Relaxed structures: CaZrSi2

Films of CaZrSi2 with (010) faces were cut to different thicknesses. Each has the bulk's composition, and bare surfaces. Indices refer to the conventional cell of the ordered crystal (Amm2). The in-plane lattice was held at the bulk's, and all atoms relaxed.

The (010) surface of CaZrSi2 (Amm2), 4.1 Å film, relaxed in PBE:
8
Lattice="3.7565 0 0 0 10.4452 0 0 0 15.0474" pbc="T T F"
Ca 0 3.798 6.051
Si 0 0.669 6.567
Si 1.878 9.603 6.715
Zr 1.878 6.82 6.873
Zr 1.878 1.598 8.175
Si 1.878 4.38 8.332
Si 0 5.892 8.481
Ca 0 9.021 8.996

The (010) surface of CaZrSi2 (Amm2), 6.1 Å film, relaxed in PBE:
12
Lattice="3.7565 0 0 0 10.4452 0 0 0 17.0947" pbc="T T F"
Ca 0 3.797 6.215
Si 1.878 9.728 6.423
Si 0 0.753 6.577
Zr 1.878 6.717 6.765
Zr 1.878 1.43 8.547
Si 1.878 4.361 8.547
Si 0 6 8.547
Ca 0 8.891 8.547
Zr 1.878 6.717 10.329
Si 0 0.753 10.518
Si 1.878 9.728 10.671
Ca 0 3.797 10.879

The (010) surface of CaZrSi2 (Amm2), 8.2 Å film, relaxed in PBE:
16
Lattice="3.7565 0 0 0 10.4452 0 0 0 19.1421" pbc="T T F"
Ca 0 3.797 6.15
Si 1.878 9.718 6.432
Si 0 0.745 6.598
Zr 1.878 6.781 6.737
Si 1.878 4.415 8.379
Si 0 6.03 8.546
Zr 1.878 1.39 8.601
Ca 0 8.905 8.604
Ca 0 3.682 10.538
Zr 1.878 6.612 10.541
Si 0 0.808 10.596
Si 1.878 9.637 10.764
Zr 1.878 1.559 12.405
Si 0 5.968 12.544
Si 1.878 4.495 12.71
Ca 0 9.02 12.992

The (010) surface of CaZrSi2 (Amm2), 10.2 Å film, relaxed in PBE:
20
Lattice="3.7565 0 0 0 10.4452 0 0 0 21.1895" pbc="T T F"
Ca 0 3.808 6.172
Si 1.878 9.725 6.427
Si 0 0.753 6.6
Zr 1.878 6.767 6.754
Si 1.878 4.406 8.408
Zr 1.878 1.439 8.569
Si 0 6.035 8.574
Ca 0 8.895 8.58
Si 0 0.835 10.595
Ca 0 3.682 10.595
Zr 1.878 6.553 10.595
Si 1.878 9.726 10.595
Zr 1.878 1.439 12.621
Si 0 6.035 12.616
Ca 0 8.895 12.609
Si 1.878 4.406 12.781
Zr 1.878 6.767 14.435
Si 0 0.753 14.59
Si 1.878 9.725 14.763
Ca 0 3.808 15.017
